Relaxed structures: KMnF3

The outermost plane of F on both faces of a (100) film of KMnF3 was replaced by H, Cl or Br. The film has 30 atoms in its cell. They relaxed, at the in-plane lattice that an earlier step gave it.

A (100) film of KMnF3, about 9 Å thick, spin-polarized, not the ground state, relaxed in PBEsol:
30
Lattice="8.3428 0 0 0 5.8963 0 0 0 21.5222" pbc="T T F"
F 0.011 4.531 6.825
F 4.161 4.531 6.825
K 2.086 5.778 7.731
K 6.257 5.767 7.696
F 2.086 2.705 7.942
F 6.257 2.691 7.877
Mn 4.175 2.956 7.94
Mn 8.339 2.956 7.94
F 4.189 1.156 8.954
F 8.325 1.156 8.954
F 4.209 4.115 9.658
F 8.305 4.115 9.658
F 2.086 5.85 10.709
F 6.257 0.024 10.813
K 6.257 2.898 10.761
K 2.086 2.976 10.761
Mn 0 5.885 10.761
Mn 4.171 5.885 10.761
F 0.038 1.759 11.864
F 4.134 1.759 11.864
F 0.018 4.718 12.568
F 4.153 4.718 12.568
Mn 0.004 2.918 13.583
Mn 4.168 2.918 13.583
F 2.086 3.183 13.645
F 6.257 3.169 13.58
K 2.086 0.106 13.826
K 6.257 0.096 13.791
F 4.182 1.342 14.697
F 8.332 1.342 14.697

A (100) film of KMnF3, about 9 Å thick, spin-polarized, not the ground state, relaxed in r2SCAN:
30
Lattice="8.3428 0 0 0 5.8963 0 0 0 21.5222" pbc="T T F"
F 0.007 4.561 6.803
F 4.165 4.561 6.803
K 6.257 5.763 7.737
K 2.086 5.771 7.754
F 2.086 2.716 7.918
F 6.257 2.709 7.88
Mn 4.173 2.96 7.91
Mn 8.341 2.96 7.91
F 4.183 1.173 8.969
F 8.332 1.173 8.969
F 4.193 4.122 9.633
F 8.321 4.122 9.633
F 2.086 5.867 10.731
F 6.257 0.007 10.791
K 6.257 2.915 10.761
K 2.086 2.958 10.761
Mn 0 5.885 10.761
Mn 4.171 5.885 10.761
F 0.022 1.751 11.889
F 4.15 1.751 11.889
F 0.011 4.701 12.553
F 4.16 4.701 12.553
Mn 0.002 2.914 13.612
Mn 4.17 2.914 13.612
F 2.086 3.164 13.643
F 6.257 3.157 13.604
K 2.086 0.111 13.785
K 6.257 0.102 13.768
F 4.178 1.313 14.719
F 8.336 1.313 14.719

A (100) film of KMnF3, about 9 Å thick, with H for the outermost F, spin-polarized, relaxed in PBEsol:
30
Lattice="8.3428 0 0 0 5.8963 0 0 0 20.8745" pbc="T T F"
H 4.175 4.238 6.446
H 8.339 4.238 6.446
K 2.086 5.735 7.496
K 6.257 5.738 7.503
Mn 4.173 2.961 7.597
Mn 8.341 2.961 7.597
F 6.257 2.644 7.754
F 2.086 2.664 7.756
F 0.005 1.096 8.6
F 4.166 1.096 8.6
F 4.18 4.121 9.315
F 8.334 4.121 9.315
F 6.257 0.001 10.439
K 2.086 2.944 10.436
K 6.257 2.93 10.439
Mn 0 5.885 10.437
F 2.086 5.873 10.435
Mn 4.171 5.885 10.437
F 0.008 1.752 11.56
F 4.163 1.752 11.56
F 4.176 4.777 12.275
F 8.338 4.777 12.275
F 2.086 3.229 13.121
F 6.257 3.21 13.119
Mn 0.002 2.913 13.277
Mn 4.17 2.913 13.277
K 2.086 0.135 13.371
K 6.257 0.139 13.379
H 0.004 1.636 14.428
H 4.167 1.636 14.428

A (100) film of KMnF3, about 9 Å thick, with H for the outermost F, spin-polarized, relaxed in r2SCAN:
30
Lattice="8.3428 0 0 0 5.8963 0 0 0 20.8745" pbc="T T F"
H 4.174 4.238 6.392
H 8.34 4.238 6.392
K 2.086 5.726 7.526
K 6.257 5.728 7.531
Mn -0.001 2.957 7.561
Mn 4.172 2.957 7.561
F 2.086 2.664 7.757
F 6.257 2.651 7.756
F 0.004 1.113 8.612
F 4.168 1.113 8.612
F 4.176 4.135 9.283
F 8.339 4.135 9.283
K 2.086 2.94 10.437
K 6.257 2.933 10.437
Mn 0 5.885 10.437
F 2.086 5.879 10.437
Mn 4.171 5.885 10.437
F 6.257 5.891 10.437
F 0.004 1.739 11.591
F 4.167 1.739 11.591
F 4.175 4.761 12.263
F 8.339 4.761 12.263
F 2.086 3.223 13.119
F 6.257 3.21 13.118
K 2.086 0.146 13.343
K 6.257 0.148 13.348
Mn 0.001 2.917 13.314
Mn 4.171 2.917 13.314
H 0.002 1.636 14.482
H 4.169 1.636 14.482

A (100) film of KMnF3, about 9 Å thick, with Cl for the outermost F, spin-polarized, relaxed in PBEsol:
30
Lattice="8.3428 0 0 0 5.8963 0 0 0 20.8745" pbc="T T F"
Cl 0.002 4.359 5.822
Cl 4.169 4.359 5.822
K 2.086 5.834 7.461
K 6.257 5.833 7.457
Mn 0 2.923 7.593
Mn 4.171 2.923 7.593
F 2.086 2.688 7.773
F 6.257 2.69 7.769
F 4.173 1.129 8.64
F 8.341 1.129 8.64
F -0.001 4.152 9.256
F 4.172 4.152 9.256
K 2.086 2.937 10.437
K 6.257 2.936 10.438
Mn 0 5.885 10.437
F 2.086 5.885 10.435
Mn 4.171 5.885 10.437
F 6.257 5.885 10.44
F 0.001 1.722 11.618
F 4.171 1.722 11.618
F 0.002 4.745 12.234
F 4.17 4.745 12.234
F 2.086 3.184 13.106
F 6.257 3.185 13.101
Mn 0 2.951 13.282
Mn 4.172 2.951 13.282
K 2.086 0.04 13.418
K 6.257 0.039 13.414
Cl 4.173 1.514 15.052
Cl 8.341 1.514 15.052

A (100) film of KMnF3, about 9 Å thick, with Cl for the outermost F, spin-polarized, relaxed in r2SCAN:
30
Lattice="8.3428 0 0 0 5.8963 0 0 0 20.8745" pbc="T T F"
Cl 0.002 4.432 5.789
Cl 4.169 4.432 5.789
Mn 0 2.929 7.548
Mn 4.171 2.929 7.548
K 2.086 5.825 7.515
K 6.257 5.823 7.511
F 2.086 2.701 7.742
F 6.257 2.704 7.738
F 4.174 1.173 8.674
F 8.341 1.173 8.674
F 0 4.175 9.215
F 4.171 4.175 9.215
K 2.086 2.939 10.439
K 6.257 2.935 10.435
Mn 0 5.885 10.437
F 2.086 5.886 10.436
Mn 4.171 5.885 10.437
F 6.257 5.884 10.438
F 0 1.698 11.66
F 4.172 1.698 11.66
F 0.002 4.7 12.2
F 4.169 4.7 12.2
F 2.086 3.17 13.136
F 6.257 3.173 13.133
Mn 0 2.944 13.327
Mn 4.172 2.944 13.327
K 6.257 0.049 13.36
K 2.086 0.05 13.363
Cl 4.174 1.442 15.086
Cl 8.341 1.442 15.086

A (100) film of KMnF3, about 9 Å thick, with Br for the outermost F, spin-polarized, relaxed in PBEsol:
30
Lattice="8.3428 0 0 0 5.8963 0 0 0 20.8745" pbc="T T F"
Br 0.001 4.307 5.605
Br 4.171 4.307 5.605
K 2.086 5.838 7.474
K 6.257 5.84 7.471
Mn 0 2.916 7.584
Mn 4.171 2.916 7.584
F 2.086 2.694 7.793
F 6.257 2.699 7.794
F 4.173 1.127 8.646
F 8.341 1.127 8.646
F 0.003 4.163 9.235
F 4.168 4.163 9.235
K 2.086 2.934 10.437
K 6.257 2.94 10.437
Mn 0 5.885 10.437
F 2.086 5.889 10.438
Mn 4.171 5.885 10.437
F 6.257 5.881 10.436
F 4.175 1.711 11.639
F 8.34 1.711 11.639
F 0.001 4.746 12.229
F 4.17 4.746 12.229
F 2.086 3.175 13.081
F 6.257 3.18 13.081
Mn 0 2.957 13.29
Mn 4.172 2.957 13.29
K 2.086 0.034 13.404
K 6.257 0.035 13.4
Br -0.001 1.567 15.27
Br 4.172 1.567 15.27

A (100) film of KMnF3, about 9 Å thick, with Br for the outermost F, spin-polarized, relaxed in r2SCAN:
30
Lattice="8.3428 0 0 0 5.8963 0 0 0 20.8745" pbc="T T F"
Br 0.002 4.396 5.573
Br 4.169 4.396 5.573
Mn 0.001 2.925 7.537
Mn 4.171 2.925 7.537
K 2.086 5.83 7.535
K 6.257 5.831 7.528
F 2.086 2.704 7.763
F 6.257 2.714 7.763
F 4.175 1.179 8.683
F 8.34 1.179 8.683
F 0.006 4.19 9.191
F 4.166 4.19 9.191
K 2.086 2.934 10.438
K 6.257 2.939 10.436
Mn 0 5.885 10.437
F 2.086 5.893 10.439
Mn 4.171 5.885 10.437
F 6.257 5.877 10.436
F 4.177 1.683 11.683
F 8.337 1.683 11.683
F 0.003 4.695 12.191
F 4.168 4.695 12.191
F 2.086 3.159 13.111
F 6.257 3.169 13.112
K 2.086 0.042 13.346
K 6.257 0.043 13.34
Mn -0.001 2.948 13.338
Mn 4.172 2.948 13.338
Br 4.174 1.478 15.301
Br 8.341 1.478 15.301
